Crystal record: YBi3Cl12 (Im-3m)

This crystal was derived from ScF3 (R32) by replacing Sc by Bi, then replacing F by Cl, then replacing 25% of the Bi by Y in an ordered pattern.

Method
We optimised the atoms and lattice with plane-wave r2SCAN in VASP, keeping the symmetry. We then ran the hybrid HSE06@PBE (GPAW) on the result. For comparison we relaxed it with PBEsol (Quantum ESPRESSO).

Computing times, on virtual CPUs of a shared server
Method | k-points | One run
r2SCAN (VASP) | 4×4×4 | not given
r2SCAN (GPAW) | 4×4×4 | 3.6 min on 8 CPUs
PBEsol (Quantum ESPRESSO) | 4×4×4 | not given
HSE06@PBE (GPAW) | 2×2×2 | 73 s on 6 CPUs
One run is the wall time to compute the 16-atom cell from scratch, at fixed geometry with those k-points, plus any analysis of its bands, orbitals and charges, which differs between methods.

A machine-learned potential finds that this structure, once disturbed, distorts and gains at least 44 meV per atom. Spin-orbit coupling is left out of the properties listed below, though the crystal holds Bi.

Structure
The crystal is cubic (Im-3m). Its primitive cell in POSCAR format:
YBi3Cl12
1.0
5.3644 5.3644 -5.3644
-5.3644 5.3644 -5.3644
-5.3644 5.3644 5.3644
Cl Y Bi
12 1 3
Direct
0.7535 0.2465 0
0.75 0.75 0.5
0.25 0.25 0.5
0.2465 0.7535 0
0.7535 0 0.7535
0.75 0.5 0.25
0.2465 0 0.2465
0.25 0.5 0.75
0 0.7535 0.2465
0 0.2465 0.7535
0.5 0.75 0.75
0.5 0.25 0.25
0 0 0
0 0.5 0.5
0.5 0 0.5
0.5 0.5 0

Properties
Property | r2SCAN | HSE06@PBE | PBEsol
Band gap (eV) | 2.54 | 2.83 | 2.11
Formation energy (eV/atom) | −1.411 | n/a | −1.280
Volume per atom (Å³) | 38.59 | n/a | 38.00
Harmonic-mean electron mass (m_e) | 0.268 | n/a | n/a
Harmonic-mean hole mass (m_e) | 0.26 | n/a | n/a

In r2SCAN the gap is direct in this ordered cell; the valence edge is mainly Cl p and Bi s; the conduction edge is mainly Bi p.

Stability
At 0 K, local-orbital LDA in the program SIESTA finds it unstable, with imaginary vibration at the zone centre (down to 55i cm⁻¹).